Relaxed structures: MgO

In MgO, one Mg atom in 16 was replaced by Ag, Sn or Au. All runs used one cell of 32 atoms, in which the atoms and the lattice relaxed.

Ag substituting for Mg in MgO (Fm-3m), 1 in 16, spin-polarized, relaxed in r2SCAN (VASP):
{"group": "Im-3m", "cell": {"a": 8.467}, "sites": [["Ag", "2a", 0, 0, 0], ["Mg", "6b", 0, 0, 0.5], ["Mg", "24h", 0, 0.2515, 0.2515], ["O", "8c", 0.25, 0.25, 0.25], ["O", "12d", 0, 0.25, 0.5], ["O", "12e", 0, 0, 0.2638]]}

Ag substituting for Mg in MgO (Fm-3m), 1 in 16, spin-polarized, relaxed in PBEsol (VASP):
{"group": "Im-3m", "cell": {"a": 8.49}, "sites": [["Ag", "2a", 0, 0, 0], ["Mg", "6b", 0, 0, 0.5], ["Mg", "24h", 0, 0.2512, 0.2512], ["O", "8c", 0.25, 0.25, 0.25], ["O", "12d", 0, 0.25, 0.5], ["O", "12e", 0, 0, 0.2632]]}

Sn substituting for Mg in MgO (Fm-3m), 1 in 16, relaxed in r2SCAN (VASP):
{"group": "Im-3m", "cell": {"a": 8.557}, "sites": [["Mg", "6b", 0, 0, 0.5], ["Mg", "24h", 0, 0.2541, 0.2541], ["O", "8c", 0.25, 0.25, 0.25], ["O", "12d", 0, 0.25, 0.5], ["O", "12e", 0, 0, 0.2703], ["Sn", "2a", 0, 0, 0]]}

Sn substituting for Mg in MgO (Fm-3m), 1 in 16, relaxed in PBEsol (VASP):
{"group": "Im-3m", "cell": {"a": 8.58}, "sites": [["Mg", "6b", 0, 0, 0.5], ["Mg", "24h", 0, 0.254, 0.254], ["O", "8c", 0.25, 0.25, 0.25], ["O", "12d", 0, 0.25, 0.5], ["O", "12e", 0, 0, 0.2696], ["Sn", "2a", 0, 0, 0]]}

Au substituting for Mg in MgO (Fm-3m), 1 in 16, spin-polarized, relaxed in r2SCAN (VASP):
{"group": "I4/mmm", "cell": {"a": 8.412, "c": 8.664}, "sites": [["Au", "2b", 0, 0, 0.5], ["Mg", "2a", 0, 0, 0], ["Mg", "4c", 0, 0.5, 0], ["Mg", "8h", 0.2482, 0.2482, 0], ["Mg", "16n", 0, 0.2497, 0.2456], ["O", "4d", 0, 0.5, 0.25], ["O", "4e", 0, 0, 0.2221], ["O", "8f", 0.25, 0.25, 0.25], ["O", "8i", 0, 0.254, 0], ["O", "8j", 0, 0.2606, 0.5]]}

Au substituting for Mg in MgO (Fm-3m), 1 in 16, spin-polarized, relaxed in PBEsol (VASP):
{"group": "I4/mmm", "cell": {"a": 8.436, "c": 8.684}, "sites": [["Au", "2b", 0, 0, 0.5], ["Mg", "2a", 0, 0, 0], ["Mg", "4c", 0, 0.5, 0], ["Mg", "8h", 0.2483, 0.2483, 0], ["Mg", "16n", 0, 0.2494, 0.246], ["O", "4d", 0, 0.5, 0.25], ["O", "4e", 0, 0, 0.2224], ["O", "8f", 0.25, 0.25, 0.25], ["O", "8i", 0, 0.2541, 0], ["O", "8j", 0, 0.2597, 0.5]]}
